Relaxed structures: Ga3AlSb4

The amount of Si in Ga3AlSb4 was varied, by putting it in place of one Ga atom (site 3 of 3) in cells of 32 and 16 atoms. In each cell the atoms and the lattice relaxed.

Si substituting for Ga (site 3 of 3) in Ga3AlSb4 (R3m), 8.33% Si, relaxed in PBEsol (VASP):
{"group": "R3m", "cell": {"a": 8.694, "c": 42.424}, "sites": [["Al", "3a", 0, 0, 0.7499], ["Al", "9b", 0.0002, 0.5001, 0.7502], ["Ga", "3a", 0, 0, 0.0001], ["Ga", "3a", 0, 0, 0.5001], ["Ga", "9b", 0.0015, 0.5008, 0.5006], ["Ga", "9b", 0.0021, 0.5011, 0], ["Ga", "9b", 0.1684, 0.3369, 0.5828], ["Sb", "3a", 0, 0, 0.1883], ["Sb", "3a", 0, 0, 0.4376], ["Sb", "3a", 0, 0, 0.6865], ["Sb", "3a", 0, 0, 0.9377], ["Sb", "9b", 0.0004, 0.5002, 0.6873], ["Sb", "9b", 0.0007, 0.5003, 0.9371], ["Sb", "9b", 0.0008, 0.5004, 0.1874], ["Sb", "9b", 0.1669, 0.3338, 0.7712], ["Si", "3a", 0, 0, 0.2502]]}

Si substituting for Ga (site 3 of 3) in Ga3AlSb4 (R3m), 16.7% Si, relaxed in PBEsol (VASP):
16
Lattice="2.186 3.7863 0 -2.186 3.7863 0 -2.186 -1.2621 27.8699" pbc="T T T"
Ga -2.186 3.786 0.066
Sb -2.186 3.786 2.742
Si 0 5.048 3.449
Sb 0 5.048 6.034
Ga 0 2.524 6.849
Sb 0 2.524 9.5
Al -2.186 3.786 10.383
Sb -2.186 3.786 13.049
Ga 0 5.048 13.91
Sb -2.186 1.262 16.556
Ga 0 2.524 17.4
Sb 0 2.524 20.051
Ga -2.186 3.786 20.897
Sb -2.186 3.786 23.561
Al -2.186 1.262 24.431
Sb -2.186 1.262 27.114
